Relaxed structures: ZrTe

In ZrTe, every Zr atom was replaced by Ti, Mn or Hf. Each began in the structure of ZrTe, and the atoms and the lattice relaxed within its symmetry.

ZrTe (Pnma), relaxed in HISS (our DFT code):
{"group": "Pnma", "cell": {"a": 7.364, "b": 3.77, "c": 6.977}, "sites": [["Te", "4c", 0.207, 0.25, 0.5747], ["Zr", "4c", 0.0073, 0.25, 0.1866]]}

ZrTe (Pnma), relaxed in HSE06 (our DFT code):
{"group": "Pnma", "cell": {"a": 7.373, "b": 3.766, "c": 6.985}, "sites": [["Te", "4c", 0.2069, 0.25, 0.5736], ["Zr", "4c", 0.0077, 0.25, 0.1871]]}

ZrTe (Pnma), relaxed in optB88-vdW (CP2K):
{"group": "Pnma", "cell": {"a": 7.512, "b": 3.839, "c": 7.026}, "sites": [["Te", "4c", 0.2079, 0.25, 0.5748], ["Zr", "4c", 0.0087, 0.25, 0.1874]]}

TiTe (Pnma), relaxed in PBEsol (our DFT code):
{"group": "Pnma", "cell": {"a": 6.726, "b": 3.678, "c": 6.66}, "sites": [["Te", "4c", 0.2052, 0.25, 0.5778], ["Ti", "4c", 0.0078, 0.25, 0.1843]]}

TiTe (Pnma), relaxed in HISS (our DFT code):
{"group": "Pnma", "cell": {"a": 6.73, "b": 3.84, "c": 6.563}, "sites": [["Te", "4c", 0.2046, 0.25, 0.5924], ["Ti", "4c", 0.0111, 0.25, 0.175]]}

TiTe (Pnma), relaxed in HSE06 (our DFT code):
{"group": "Pnma", "cell": {"a": 6.693, "b": 3.819, "c": 6.621}, "sites": [["Te", "4c", 0.2056, 0.25, 0.5901], ["Ti", "4c", 0.0089, 0.25, 0.1773]]}

MnTe (P63/mmc), spin-polarized, not the ground state, relaxed in PBEsol (our DFT code):
{"group": "P6_3/mmc", "cell": {"a": 4.13, "c": 5.614}, "sites": [["Mn", "2a", 0, 0, 0], ["Te", "2c", "1/3", "2/3", 0.25]]}

HfTe (Pnma), relaxed in PBEsol (our DFT code):
{"group": "Pnma", "cell": {"a": 7.398, "b": 3.659, "c": 6.822}, "sites": [["Hf", "4c", 0.0097, 0.25, 0.1857], ["Te", "4c", 0.2044, 0.25, 0.5703]]}

HfTe (Pnma), relaxed in HISS (our DFT code):
{"group": "Pnma", "cell": {"a": 7.478, "b": 3.668, "c": 6.88}, "sites": [["Hf", "4c", 0.0087, 0.25, 0.1839], ["Te", "4c", 0.2036, 0.25, 0.5716]]}

HfTe (Pnma), relaxed in HSE06 (our DFT code):
{"group": "Pnma", "cell": {"a": 7.491, "b": 3.673, "c": 6.889}, "sites": [["Hf", "4c", 0.009, 0.25, 0.1842], ["Te", "4c", 0.2036, 0.25, 0.5709]]}

HfTe (Pnma), relaxed in optB88-vdW (CP2K):
{"group": "Pnma", "cell": {"a": 7.571, "b": 3.754, "c": 6.901}, "sites": [["Hf", "4c", 0.01, 0.25, 0.1833], ["Te", "4c", 0.2045, 0.25, 0.5736]]}

TiTe (Pnma), held on the lattice of ZrTe, relaxed in PBEsol (our DFT code):
{"group": "Pnma", "cell": {"a": 7.337, "b": 3.73, "c": 6.935}, "sites": [["Te", "4c", 0.2158, 0.25, 0.5798], ["Ti", "4c", 0.0048, 0.25, 0.1799]]}

TiTe (Pnma), held on the lattice of ZrTe, relaxed in r2SCAN (our DFT code):
{"group": "Pnma", "cell": {"a": 7.436, "b": 3.811, "c": 6.995}, "sites": [["Te", "4c", 0.2217, 0.25, 0.5951], ["Ti", "4c", 0.0016, 0.75, 0.8266]]}

TiTe (Pnma), held on the lattice of ZrTe, relaxed in HISS (our DFT code):
{"group": "Pnma", "cell": {"a": 7.365, "b": 3.77, "c": 6.977}, "sites": [["Te", "4c", 0.2207, 0.25, 0.6076], ["Ti", "4c", 0.0014, 0.75, 0.8356]]}

TiTe (Pnma), held on the lattice of ZrTe, relaxed in HSE06 (our DFT code):
{"group": "Pnma", "cell": {"a": 7.373, "b": 3.766, "c": 6.984}, "sites": [["Te", "4c", 0.2222, 0.25, 0.6038], ["Ti", "4c", 0.003, 0.75, 0.8323]]}
